Relaxed structures: CdZnSSe

Films of CdZnSSe with (11-20) faces were cut to different thicknesses. Each has the bulk's composition, and bare surfaces. Indices refer to the conventional cell of the ordered crystal (P3m1). The in-plane lattice was held at the bulk's, and all atoms relaxed.

The (11-20) surface of CdZnSSe (P3m1), 4.0 Å film, relaxed in PBEsol (GPAW):
8
Lattice="6.7162 0 0 0 6.9439 0 0 0 15.0045" pbc="T T F"
Se 2.282 1.206 6.105
S 5.85 3.42 6.586
Zn 0.143 1.469 7.115
Cd 3.492 3.163 7.241
Cd 3.492 6.635 7.764
Zn 0.143 4.941 7.89
S 5.85 6.892 8.419
Se 2.282 4.678 8.9

The (11-20) surface of CdZnSSe (P3m1), 6.0 Å film, relaxed in PBEsol (GPAW):
12
Lattice="6.7162 0 0 0 6.9439 0 0 0 17.0091" pbc="T T F"
Se 2.326 0.966 6.191
S 5.945 3.547 6.535
Cd 3.555 3.11 6.789
Zn 0.17 1.544 6.996
Cd 3.288 0.122 8.505
S 5.888 0.05 8.505
Se 2.318 4.63 8.505
Zn 6.532 4.641 8.505
Zn 0.17 1.544 10.013
Cd 3.555 3.11 10.22
S 5.945 3.547 10.474
Se 2.326 0.966 10.818

The (11-20) surface of CdZnSSe (P3m1), 8.0 Å film, relaxed in PBEsol (GPAW):
16
Lattice="6.7162 0 0 0 6.9439 0 0 0 19.0136" pbc="T T F"
Se 2.317 1.037 6.052
S 5.947 3.497 6.638
Cd 3.557 3.08 6.932
Zn 0.232 1.515 7.082
Cd 3.369 0.067 8.23
S 5.912 0.022 8.514
Zn 6.573 4.656 8.517
Se 2.342 4.642 8.59
Se 2.342 1.17 10.424
Zn 6.573 1.184 10.497
S 5.912 3.494 10.5
Cd 3.369 3.539 10.784
Zn 0.232 4.987 11.932
Cd 3.557 6.552 12.082
S 5.947 0.025 12.375
Se 2.317 4.509 12.962
